Relaxed structures: LaYScAlO6

A uniaxial stress strained LaYScAlO6 along [11-20]. Positive strain is tensile. Indices refer to the conventional cell of the ordered crystal (R3). The atoms and the rest of the lattice relaxed, so that the only stress is the imposed one.

LaYScAlO6 (R3), relaxed in r2SCAN (VASP):
{"group": "R3", "cell": {"a": 5.617, "c": 13.63}, "sites": [["Al", "3a", 0, 0, 0.4977], ["La", "3a", 0, 0, 0.2553], ["O", "9b", 0.0461, 0.4327, 0.2568], ["O", "9b", 0.0502, 0.6793, 0.088], ["Sc", "3a", 0, 0, 0.7087], ["Y", "3a", 0, 0, 0.0038]]}

LaYScAlO6 (R3), relaxed in r2SCAN+rVV10 (VASP):
{"group": "R3", "cell": {"a": 5.605, "c": 13.582}, "sites": [["Al", "3a", 0, 0, 0.4978], ["La", "3a", 0, 0, 0.2546], ["O", "9b", 0.0459, 0.433, 0.2567], ["O", "9b", 0.0501, 0.6796, 0.0882], ["Sc", "3a", 0, 0, 0.7094], ["Y", "3a", 0, 0, 0.0036]]}

LaYScAlO6 (R3), relaxed in LDA (CP2K):
{"group": "R3", "cell": {"a": 5.553, "c": 13.423}, "sites": [["Al", "3a", 0, 0, 0.4978], ["La", "3a", 0, 0, 0.2561], ["O", "9b", 0.045, 0.4352, 0.2572], ["O", "9b", 0.0494, 0.6782, 0.0871], ["Sc", "3a", 0, 0, 0.709], ["Y", "3a", 0, 0, 0.0042]]}

LaYScAlO6 (R3), -0.5% uniaxial strain along [11-20], relaxed in r2SCAN (VASP):
10
Lattice="2.8 1.6251 -4.5521 0.0055 -3.248 -4.5479 -2.7888 1.625 -4.5453" pbc="T T T"
Sc 0.011 0.003 -9.672
O 0.964 -1.137 -8.052
O -1.448 -0.26 -8.051
O 0.514 1.401 -8.055
Al 0.008 0 -6.791
O -0.858 1.383 -5.755
O -0.751 -1.441 -5.749
O 1.623 0.061 -5.749
La 0.011 0.001 -3.478
Y 0 -0.001 -0.053

LaYScAlO6 (R3), -0.5% uniaxial strain along [11-20], relaxed in PBEsol (VASP):
10
Lattice="2.7895 1.6188 -4.532 0.0055 -3.2363 -4.5281 -2.7784 1.6188 -4.5252" pbc="T T T"
Sc 0.011 0.002 -9.628
O 0.965 -1.137 -8.018
O -1.448 -0.261 -8.018
O 0.513 1.401 -8.021
Al 0.008 -0.001 -6.761
O -0.754 -1.433 -5.709
O 1.619 0.054 -5.71
O -0.849 1.382 -5.716
La 0.011 0 -3.493
Y 0 -0.001 -0.061

LaYScAlO6 (R3), -0.5% uniaxial strain along [11-20], relaxed in r2SCAN+rVV10 (VASP):
10
Lattice="2.7938 1.6212 -4.5362 0.0053 -3.2416 -4.5326 -2.7833 1.6213 -4.5297" pbc="T T T"
Sc 0.01 0.002 -9.647
O 0.963 -1.134 -8.022
O -1.446 -0.262 -8.022
O 0.51 1.398 -8.025
Al 0.008 -0.001 -6.769
O -0.749 -1.441 -5.733
O 1.622 0.063 -5.733
O -0.858 1.38 -5.738
La 0.011 0 -3.455
Y 0 -0.001 -0.05

LaYScAlO6 (R3), -0.5% uniaxial strain along [11-20], relaxed in LDA (CP2K):
10
Lattice="2.7682 1.6062 -4.4831 0.0055 -3.2116 -4.4794 -2.7571 1.6062 -4.4763" pbc="T T T"
Sc 0.011 0.002 -9.528
O 0.966 -1.112 -7.935
O -1.428 -0.275 -7.934
O 0.491 1.389 -7.938
Al 0.008 -0.001 -6.69
O -0.843 1.37 -5.655
O -0.747 -1.423 -5.649
O 1.606 0.055 -5.65
La 0.011 0 -3.437
Y 0 -0.001 -0.058

LaYScAlO6 (R3), -1% uniaxial strain along [11-20], relaxed in r2SCAN (VASP):
10
Lattice="2.7913 1.6289 -4.5613 0.0108 -3.2531 -4.553 -2.7695 1.6288 -4.548" pbc="T T T"
Sc 0.022 0.007 -9.684
O 0.971 -1.135 -8.06
O -1.433 -0.26 -8.059
O 0.52 1.405 -8.067
Al 0.016 -0.001 -6.8
O -0.742 -1.444 -5.757
O 1.621 0.062 -5.756
O -0.849 1.388 -5.768
La 0.022 0.001 -3.476
Y 0 -0.002 -0.054

LaYScAlO6 (R3), -1% uniaxial strain along [11-20], relaxed in PBEsol (VASP):
10
Lattice="2.781 1.6225 -4.5409 0.0108 -3.2416 -4.5331 -2.759 1.6223 -4.5275" pbc="T T T"
Sc 0.022 0.005 -9.639
O 0.972 -1.136 -8.026
O -1.434 -0.262 -8.025
O 0.519 1.404 -8.033
Al 0.016 -0.001 -6.769
O -0.745 -1.436 -5.716
O 1.616 0.053 -5.717
O -0.84 1.387 -5.729
La 0.022 0.001 -3.491
Y 0 -0.002 -0.062

LaYScAlO6 (R3), -1% uniaxial strain along [11-20], relaxed in r2SCAN+rVV10 (VASP):
10
Lattice="2.785 1.6249 -4.5453 0.0103 -3.2468 -4.538 -2.7641 1.6248 -4.5326" pbc="T T T"
Sc 0.02 0.005 -9.659
O 0.97 -1.132 -8.031
O -1.431 -0.263 -8.03
O 0.516 1.402 -8.037
Al 0.015 -0.002 -6.777
O -0.85 1.385 -5.751
O -0.74 -1.444 -5.741
O 1.619 0.063 -5.741
La 0.022 0.001 -3.454
Y 0 -0.002 -0.051

LaYScAlO6 (R3), -1% uniaxial strain along [11-20], relaxed in LDA (CP2K):
10
Lattice="2.7597 1.6097 -4.4919 0.0107 -3.2171 -4.4846 -2.7379 1.6095 -4.4787" pbc="T T T"
Sc 0.021 0.005 -9.54
O 0.973 -1.112 -7.943
O -1.413 -0.276 -7.941
O 0.496 1.392 -7.949
Al 0.016 -0.002 -6.699
O -0.738 -1.426 -5.656
O 1.604 0.054 -5.657
O -0.835 1.375 -5.668
La 0.022 0.001 -3.437
Y -0.001 -0.002 -0.06

LaYScAlO6 (R3), -1.5% uniaxial strain along [11-20], relaxed in r2SCAN (VASP):
10
Lattice="2.7823 1.6327 -4.5705 0.0157 -3.2581 -4.5584 -2.7503 1.6324 -4.5514" pbc="T T T"
Sc 0.031 0.01 -9.698
O 0.977 -1.133 -8.069
O -1.419 -0.26 -8.067
O 0.525 1.409 -8.079
Al 0.023 -0.001 -6.809
O -0.734 -1.447 -5.765
O 1.619 0.062 -5.765
O -0.841 1.394 -5.782
La 0.032 0.002 -3.473
Y -0.001 -0.003 -0.054

LaYScAlO6 (R3), -1.5% uniaxial strain along [11-20], relaxed in PBEsol (VASP):
10
Lattice="2.7726 1.6265 -4.5501 0.0162 -3.2469 -4.5382 -2.7393 1.626 -4.5303" pbc="T T T"
Sc 0.032 0.009 -9.652
O 0.979 -1.134 -8.035
O -1.418 -0.262 -8.033
O 0.526 1.408 -8.044
Al 0.024 -0.002 -6.777
O -0.736 -1.439 -5.724
O 1.615 0.054 -5.724
O -0.831 1.393 -5.742
La 0.033 0.002 -3.489
Y -0.001 -0.003 -0.064

LaYScAlO6 (R3), -1.5% uniaxial strain along [11-20], relaxed in r2SCAN+rVV10 (VASP):
10
Lattice="2.7759 1.6286 -4.5545 0.0151 -3.2522 -4.5436 -2.7451 1.6284 -4.5361" pbc="T T T"
Sc 0.03 0.008 -9.673
O 0.976 -1.131 -8.04
O -1.418 -0.263 -8.039
O 0.52 1.405 -8.05
Al 0.023 -0.002 -6.786
O -0.841 1.39 -5.764
O -0.731 -1.447 -5.749
O 1.618 0.063 -5.749
La 0.032 0.001 -3.452
Y -0.001 -0.003 -0.052

LaYScAlO6 (R3), -1.5% uniaxial strain along [11-20], relaxed in LDA (CP2K):
10
Lattice="2.7508 1.6133 -4.5006 0.0156 -3.2226 -4.4899 -2.719 1.6129 -4.4817" pbc="T T T"
Sc 0.031 0.007 -9.552
O 0.979 -1.111 -7.951
O 0.501 1.396 -7.961
O -1.399 -0.277 -7.949
Al 0.023 -0.003 -6.707
O -0.729 -1.429 -5.663
O 1.601 0.054 -5.665
O -0.826 1.38 -5.68
La 0.032 0.002 -3.436
Y -0.001 -0.003 -0.061

LaYScAlO6 (R3), -1.5% uniaxial strain along [11-20], other dimensions held, relaxed in r2SCAN (VASP):
10
Lattice="2.7663 1.6215 -4.5435 0 -3.2429 -4.5435 -2.7663 1.6215 -4.5435" pbc="T T T"
Sc -0.001 0.004 -9.668
O 0.947 -1.131 -8.037
O -1.45 -0.265 -8.038
O 0.492 1.398 -8.046
Al 0 -0.004 -6.784
O -0.75 -1.445 -5.751
O -0.855 1.382 -5.757
O 1.605 0.062 -5.747
La 0.011 0 -3.455
Y 0 -0.002 -0.053

LaYScAlO6 (R3), -1.5% uniaxial strain along [11-20], other dimensions held, relaxed in PBEsol (VASP):
10
Lattice="2.756 1.6154 -4.5232 0 -3.2308 -4.5232 -2.756 1.6154 -4.5232" pbc="T T T"
Sc -0.001 0.004 -9.623
O 0.947 -1.131 -8.003
O -1.45 -0.266 -8.004
O 0.491 1.399 -8.012
Al 0 -0.003 -6.753
O -0.753 -1.437 -5.711
O 1.601 0.055 -5.708
O -0.846 1.382 -5.718
La 0.011 0 -3.467
Y 0 -0.002 -0.062

LaYScAlO6 (R3), -1.5% uniaxial strain along [11-20], other dimensions held, relaxed in r2SCAN+rVV10 (VASP):
10
Lattice="2.7605 1.6181 -4.5273 0 -3.2361 -4.5273 -2.7605 1.6181 -4.5273" pbc="T T T"
Sc -0.001 0.004 -9.641
O 0.947 -1.127 -8.007
O -1.447 -0.267 -8.008
O 0.488 1.396 -8.016
Al 0 -0.004 -6.761
O -0.747 -1.444 -5.733
O 1.603 0.063 -5.729
O -0.854 1.38 -5.739
La 0.011 0 -3.434
Y 0 -0.002 -0.051

LaYScAlO6 (R3), -1.5% uniaxial strain along [11-20], other dimensions held, relaxed in LDA (CP2K):
10
Lattice="2.7349 1.603 -4.4745 0 -3.2061 -4.4745 -2.7349 1.603 -4.4745" pbc="T T T"
Sc -0.001 0.004 -9.524
O 0.949 -1.106 -7.919
O -1.429 -0.28 -7.921
O 0.468 1.387 -7.929
Al 0 -0.003 -6.683
O -0.745 -1.426 -5.65
O -0.839 1.37 -5.656
O 1.588 0.055 -5.648
La 0.01 0.001 -3.416
Y 0 -0.002 -0.06
